Crystal record: AgZn2Al (Pmmn)

AgZn2Al was modelled from CuZn2Al (Pmmn) by replacing Cu by Ag.

The DFT code relaxed the cell in r2SCAN, with the DFT code's soft PAW datasets, plane waves to 500 eV, Gaussian smearing of 0.1 eV. A copy was also relaxed with PBEsol and the machine-learned potential PET-OMAD-S.

Computing times, on virtual CPUs of a shared AMD EPYC server
Method | k-points | One run
r2SCAN | 10×8×8 | 76 s on 1 CPU
PBEsol | 10×8×8 | 74 s on 1 CPU
r2SCAN+rVV10 | 10×8×8 | 68 s on 1 CPU
PET-OMAD-S | n/a | under 1 s on 1 CPU
One run is the wall time to compute the 8-atom cell from scratch, at fixed geometry with those k-points, plus any analysis of its bands, orbitals and charges, which differs between methods.

The cell's proportions changed by 25% as it relaxed. The resistivity is only the part that phonons cause in a perfect, ordered crystal, by the Boltzmann equation with harmonic phonons and no thermal expansion. In tests, half of 74 compounds measured 1.1 to 2 times r2SCAN's value, or 1.2 to 2.1 times PBEsol's, in part from their defects. A quarter measured more, carbides often several times as much, and a few about a third less than was computed. The mean over directions is the inverse of the mean conductivity, and is near a polycrystal's value.

The crystal is orthorhombic (Pmmn). Its primitive cell in extended XYZ format, in Å:
8
Lattice="4.8108 0 0 0 5.41 0 0 0 4.7245" pbc="T T T"
Al 2.405 0 0.774
Al 0 2.705 3.951
Ag 2.405 2.705 0.754
Ag 0 0 3.971
Zn 2.405 1.34 3.112
Zn 0 1.365 1.612
Zn 2.405 4.07 3.112
Zn 0 4.045 1.612

At 0 K, r2SCAN finds no imaginary vibration in a supercell of 144 atoms.

Property | r2SCAN | PBEsol | PET-OMAD-S
Formation energy (eV/atom) | 0.005 | −0.033 | −0.034
Volume per atom (Å³) | 15.37 | 15.15 | 15.12
Resistivity from phonons at 300 K (mean over directions), in μΩ cm | 8.6 | 8.0 | n/a
Bulk modulus (GPa) | n/a | 98 | 86

It has no band gap in r2SCAN. The hybrid HSE06 in a DFT program has no result, as its relaxation didn't settle in 14 steps.